Relaxed structures: Cr

In pure Cr, one Cr atom in 32 was replaced by Ti, Fe or Mo. All runs used one cell of 32 atoms, in which the atoms and the lattice relaxed.

Ti substituting for Cr in Cr (Im-3m), 1 in 32, relaxed in PBE (VASP) (doubtful):
{"group": "Fm-3m", "cell": {"a": 11.424}, "sites": [["Cr", "4b", 0, 0, 0.5], ["Cr", "8c", 0.25, 0.25, 0.25], ["Cr", "24d", 0, 0.25, 0.25], ["Cr", "24e", 0, 0, 0.2515], ["Cr", "32f", 0.1243, 0.1243, 0.3757], ["Cr", "32f", 0.1274, 0.1274, 0.1274], ["Ti", "4a", 0, 0, 0]]}

Fe substituting for Cr in Cr (Im-3m), 1 in 32, spin-polarized, relaxed in PBE (VASP) (doubtful):
{"group": "Fm-3m", "cell": {"a": 11.379}, "sites": [["Cr", "4b", 0, 0, 0.5], ["Cr", "8c", 0.25, 0.25, 0.25], ["Cr", "24d", 0, 0.25, 0.25], ["Cr", "24e", 0, 0, 0.2483], ["Cr", "32f", 0.1249, 0.1249, 0.3751], ["Cr", "32f", 0.1257, 0.1257, 0.1257], ["Fe", "4a", 0, 0, 0]]}

Mo substituting for Cr in Cr (Im-3m), 1 in 32, relaxed in PBE (VASP) (doubtful):
{"group": "Fm-3m", "cell": {"a": 11.433}, "sites": [["Cr", "4b", 0, 0, 0.5], ["Cr", "8c", 0.25, 0.25, 0.25], ["Cr", "24d", 0, 0.25, 0.25], ["Cr", "24e", 0, 0, 0.2526], ["Cr", "32f", 0.1246, 0.1246, 0.3754], ["Cr", "32f", 0.127, 0.127, 0.127], ["Mo", "4a", 0, 0, 0]]}
